Relaxed structures: InGa2AlP4

In InGa2AlP4, a fraction x of the P atoms was replaced by As. Every composition used one cell of 8 atoms with 4 of these sites, and the atoms and the lattice relaxed.

InGa2AlP4 (P-42m), relaxed in PBEsol+D3(BJ) (Quantum ESPRESSO):
{"group": "P-42m", "cell": {"a": 5.493, "c": 5.521}, "sites": [["Al", "1c", 0, 0, 0.5], ["Ga", "2e", 0, 0.5, 0], ["In", "1b", 0.5, 0.5, 0.5], ["P", "4n", 0.2396, 0.2396, 0.7606]]}

InGa2AlP4 (P-42m), relaxed in vdW-DF3-opt1 (Quantum ESPRESSO):
{"group": "P-42m", "cell": {"a": 5.561, "c": 5.582}, "sites": [["Al", "1c", 0, 0, 0.5], ["Ga", "2e", 0, 0.5, 0], ["In", "1b", 0.5, 0.5, 0.5], ["P", "4n", 0.2394, 0.2394, 0.7601]]}

InGa2AlAsP3 (Cm), relaxed in r2SCAN (our DFT code):
{"group": "Cm", "cell": {"a": 7.936, "b": 7.948, "c": 5.635, "beta": 90.12}, "sites": [["Al", "2a", 0.0045, 0, 0.4951], ["As", "2a", 0.2609, 0.5, 0.7596], ["Ga", "4b", 0.2495, 0.246, 0.0039], ["In", "2a", 0.4959, 0, 0.4964], ["P", "2a", 0.2397, 0, 0.7609], ["P", "4b", 0, 0.2397, 0.2401]]}

InGa2AlAs2P2 (P2), relaxed in r2SCAN (our DFT code):
{"group": "P2", "cell": {"a": 5.667, "b": 5.671, "c": 5.685, "beta": 90.16}, "sites": [["Al", "1b", 0, 0.9908, 0.5], ["As", "2e", 0.2394, 0.2394, 0.2408], ["Ga", "1a", 0, 0.509, 0], ["Ga", "1c", 0.5, 0.9929, 0], ["In", "1d", 0.5, 0.5083, 0.5], ["P", "2e", 0.2399, 0.76, 0.7605]]}

InGa2AlAs2P2 (P2), relaxed in PBEsol (our DFT code):
{"group": "P2", "cell": {"a": 5.651, "b": 5.656, "c": 5.674, "beta": 90.15}, "sites": [["Al", "1b", 0, 0.9901, 0.5], ["As", "2e", 0.2394, 0.2397, 0.2407], ["Ga", "1a", 0, 0.5095, 0], ["Ga", "1c", 0.5, 0.9929, 0], ["In", "1d", 0.5, 0.5085, 0.5], ["P", "2e", 0.2404, 0.7598, 0.7608]]}

InGa2AlAs2P2 (P2), relaxed in PBEsol+D3(BJ) (Quantum ESPRESSO):
{"group": "P2", "cell": {"a": 5.597, "b": 5.601, "c": 5.622, "beta": 90.17}, "sites": [["Al", "1b", 0, 0.9896, 0.5], ["As", "2e", 0.2393, 0.2395, 0.2408], ["Ga", "1a", 0, 0.5097, 0], ["Ga", "1c", 0.5, 0.9925, 0], ["In", "1d", 0.5, 0.5093, 0.5], ["P", "2e", 0.2402, 0.7599, 0.7611]]}

InGa2AlAs2P2 (P2), relaxed in vdW-DF3-opt1 (Quantum ESPRESSO):
{"group": "P2", "cell": {"a": 5.67, "b": 5.674, "c": 5.688, "beta": 90.17}, "sites": [["Al", "1b", 0, 0.99, 0.5], ["As", "2e", 0.2392, 0.2395, 0.2411], ["Ga", "1a", 0, 0.5098, 0], ["Ga", "1c", 0.5, 0.9927, 0], ["In", "1d", 0.5, 0.5085, 0.5], ["P", "2e", 0.2401, 0.76, 0.7602]]}

InGa2AlAs3P (Cm), relaxed in r2SCAN (our DFT code):
{"group": "Cm", "cell": {"a": 8.097, "b": 8.084, "c": 5.738, "beta": 90.11}, "sites": [["Al", "2a", 0.0047, 0, 0.5051], ["As", "2a", 0.2603, 0.5, 0.7587], ["As", "4b", 0, 0.2396, 0.2402], ["Ga", "4b", 0.2495, 0.2459, 0.996], ["In", "2a", 0.4958, 0, 0.5036], ["P", "2a", 0.2402, 0, 0.7602]]}

InGa2AlAs3P (Cm), relaxed in PBEsol (our DFT code):
{"group": "Cm", "cell": {"a": 8.078, "b": 8.065, "c": 5.729, "beta": 90.1}, "sites": [["Al", "2a", 0.0051, 0, 0.5056], ["As", "2a", 0.26, 0.5, 0.7588], ["As", "4b", 0.4999, 0.2603, 0.24], ["Ga", "4b", 0.2494, 0.2458, 0.9958], ["In", "2a", 0.4957, 0, 0.5035], ["P", "2a", 0.2408, 0, 0.7605]]}

InGa2AlAs4 (P-42m), relaxed in PBEsol+D3(BJ) (Quantum ESPRESSO):
{"group": "P-42m", "cell": {"a": 5.706, "c": 5.729}, "sites": [["Al", "1c", 0, 0, 0.5], ["As", "4n", 0.2401, 0.2401, 0.7597], ["Ga", "2e", 0, 0.5, 0], ["In", "1b", 0.5, 0.5, 0.5]]}

InGa2AlAs4 (P-42m), relaxed in vdW-DF3-opt1 (Quantum ESPRESSO):
{"group": "P-42m", "cell": {"a": 5.785, "c": 5.8}, "sites": [["Al", "1c", 0, 0, 0.5], ["As", "4n", 0.24, 0.24, 0.7591], ["Ga", "2e", 0, 0.5, 0], ["In", "1b", 0.5, 0.5, 0.5]]}
